Relaxed structures: Mg3CdZn2Se6

In Mg3CdZn2Se6, every Se atom was replaced by O or Te. Each began in the structure of Mg3CdZn2Se6, and the atoms and the lattice relaxed within its symmetry.

Mg3CdZn2O6 (P3m1), relaxed in r2SCAN (VASP):
{"group": "P3m1", "cell": {"a": 3.275, "c": 16.178}, "sites": [["Cd", "1a", 0, 0, 0.9954], ["Mg", "1a", 0, 0, 0.5008], ["Mg", "1c", "2/3", "1/3", 0.1799], ["Mg", "1c", "2/3", "1/3", 0.8219], ["O", "1a", 0, 0, 0.3798], ["O", "1a", 0, 0, 0.8587], ["O", "1b", "1/3", "2/3", 0.2171], ["O", "1b", "1/3", "2/3", 0.538], ["O", "1c", "2/3", "1/3", 0.0592], ["O", "1c", "2/3", "1/3", 0.7005], ["Zn", "1b", "1/3", "2/3", 0.3389], ["Zn", "1b", "1/3", "2/3", 0.6597]]}

Mg3CdZn2O6 (P3m1), relaxed in PBEsol (VASP):
{"group": "P3m1", "cell": {"a": 3.279, "c": 16.153}, "sites": [["Cd", "1a", 0, 0, 0.9954], ["Mg", "1a", 0, 0, 0.501], ["Mg", "1c", "2/3", "1/3", 0.1798], ["Mg", "1c", "2/3", "1/3", 0.8227], ["O", "1a", 0, 0, 0.3792], ["O", "1a", 0, 0, 0.8593], ["O", "1b", "1/3", "2/3", 0.2169], ["O", "1b", "1/3", "2/3", 0.5382], ["O", "1c", "2/3", "1/3", 0.0586], ["O", "1c", "2/3", "1/3", 0.7005], ["Zn", "1b", "1/3", "2/3", 0.3386], ["Zn", "1b", "1/3", "2/3", 0.6599]]}

Mg3CdZn2Te6 (P3m1), relaxed in r2SCAN (VASP):
{"group": "P3m1", "cell": {"a": 4.492, "c": 22.154}, "sites": [["Cd", "1a", 0, 0, 0.9982], ["Mg", "1a", 0, 0, 0.5001], ["Mg", "1c", "2/3", "1/3", 0.1729], ["Mg", "1c", "2/3", "1/3", 0.827], ["Te", "1a", 0, 0, 0.3734], ["Te", "1a", 0, 0, 0.8705], ["Te", "1b", "1/3", "2/3", 0.2166], ["Te", "1b", "1/3", "2/3", 0.5439], ["Te", "1c", "2/3", "1/3", 0.0468], ["Te", "1c", "2/3", "1/3", 0.7005], ["Zn", "1b", "1/3", "2/3", 0.3365], ["Zn", "1b", "1/3", "2/3", 0.6638]]}
